Relaxed structures: Bi4S3Se3

Sheets with different numbers of (100) layers were taken from layered Bi4S3Se3, stacked as in the bulk. Indices refer to the conventional cell of the ordered crystal (C2/m). On the hexagonal axes of the simpler crystal in which S and Se aren't told apart, (100) is of the type {0001}. Each sheet stands free in vacuum, and its atoms and in-plane lattice relaxed.

A sheet of Bi4S3Se3 (C2/m), 1 layer, relaxed in PBE+D3(BJ) (VASP):
10
Lattice="7.0363 0 0 0 4.0608 0 0 0 19.9004" pbc="T T F"
Se 1.187 2.03 6.469
S 4.68 0 6.591
Bi 5.825 2.03 8.025
Bi 2.39 0 8.073
Se 0 0 9.95
S 3.518 2.03 9.95
Bi 4.646 0 11.827
Bi 1.212 2.03 11.875
S 2.357 0 13.309
Se 5.85 2.03 13.431

A sheet of Bi4S3Se3 (C2/m), 2 layers, relaxed in PBE+D3(BJ) (VASP):
20
Lattice="7.0472 0 0 0 4.0681 0 0 0 29.2293" pbc="T T F"
Se 1.186 2.034 6.449
S 4.69 0 6.575
Bi 2.391 0 8.048
Bi 5.835 2.034 8.004
Se 0.006 0 9.931
S 3.519 2.034 9.919
Bi 4.647 0 11.782
Bi 1.217 2.034 11.851
S 2.369 0 13.282
Se 5.849 2.034 13.386
Se 0.044 0 15.843
S 3.523 2.034 15.947
Bi 4.675 0 17.378
Bi 1.245 2.034 17.447
S 2.374 0 19.31
Se 5.886 2.034 19.298
Bi 0.057 0 21.225
Bi 3.501 2.034 21.182
S 1.202 2.034 22.654
Se 4.706 0 22.78
